Crystal record: HfTi3Bi2P2 (P3m1)

The starting structure is a calculated one from the Open Quantum Materials Database.

Method
The geometry is from r2SCAN (VASP, 450 eV cutoff) under symmetry constraints. Single-point runs followed with the hybrid HSE06 (our DFT code). Values from PBEsol (VASP) follow a separate relaxation.

Computing times, on virtual CPUs of a shared AMD EPYC server
Method | k-points | One run
r2SCAN (VASP) | 12×12×3 | not given
PBEsol (VASP) | 12×12×3 | not given
r2SCAN+rVV10 (VASP) | 12×12×3 | not given
SCAN+rVV10 (VASP) | 12×12×3 | not given
HSE06 (our DFT code) | 10×10×3 | 45 s on 8 CPUs
HSE12s (our DFT code) | 10×10×3 | 61 s on 8 CPUs
RPA@r2SCAN (VASP) | n/a | not given
One run is the wall time to compute the 8-atom cell from scratch, at fixed geometry with those k-points, plus any analysis of its bands, orbitals and charges, which differs between methods. The RPA's time for a cell covers about twenty starts of its program, on the primitive cell and several k-meshes, which count as one run.

The formation energy's elemental references include orthorhombic P. Optical values are for the mean permittivity over polarisations, from direct transitions, broadened by 0.1 eV or more, and lack excitons, local fields and phonons. They have a k-mesh of their own (18×18×4), which can leave them a few per cent off. Free electrons have Gaussian fillings of 0.2 eV here, and an assumed damping of 0.1 eV. In tests on known metals, the reflectance of orange or red light was typically 5 points off, but up to 30 in coloured ones such as copper and gold. In tests on known crystals, the index and extinction at 193 nm were typically 0.1 off, and at times 0.6. HSE06 tends to make a metal's bands too wide and its moments too large, so a GGA is often nearer to measurement. The density of states is a broadened average over interpolated bands, and can be 20% or more from the value at the Fermi level itself.

Structure
The crystal is trigonal (P3m1). Its primitive cell in JSON:
{"lattice_angstrom": [[3.7187, 0.0, 0.0], [-1.8594, 3.2205, 0.0], [0.0, 0.0, 12.9691]], "species": ["P", "P", "Ti", "Ti", "Ti", "Hf", "Bi", "Bi"], "fractional": [[0.6667, 0.3333, 0.4061], [0.6667, 0.3333, 0.8953], [0.0, 0.0, 0.3125], [0.3333, 0.6667, 0.4996], [0.3333, 0.6667, 0.8031], [0.0, 0.0, 0.0005], [0.0, 0.0, 0.6514], [0.3333, 0.6667, 0.1629]]}

Stability
At 0 K, PBEsol in our DFT code finds no imaginary vibration at the zone centre. The RPA's numerical error is about 5 meV per atom in a crystal with a clear gap and 15 in one without, or at times three times that, so it doesn't resolve smaller differences. In RPA@r2SCAN (VASP), at the r2SCAN geometry, this crystal's formation energy from the elements is −0.826 eV/atom.

Properties
Property | r2SCAN | HSE06 | PBEsol
Formation energy (eV/atom) | −0.865 | n/a | −0.849
Volume per atom (Å³) | 19.42 | n/a | 18.87
Reflectance at 589 nm (%) | 46.4 | n/a | 47.8
Refractive index at 589 nm | 3.36 | n/a | 3.45
Extinction coefficient at 193 nm | 2.23 | n/a | 2.33
Density of states at E_F (states/eV per atom) | 0.34 | 0.26 | 0.38

It has no band gap in r2SCAN, and the states at the Fermi level are mainly Ti d. It has none in HSE06 or HSE12s either.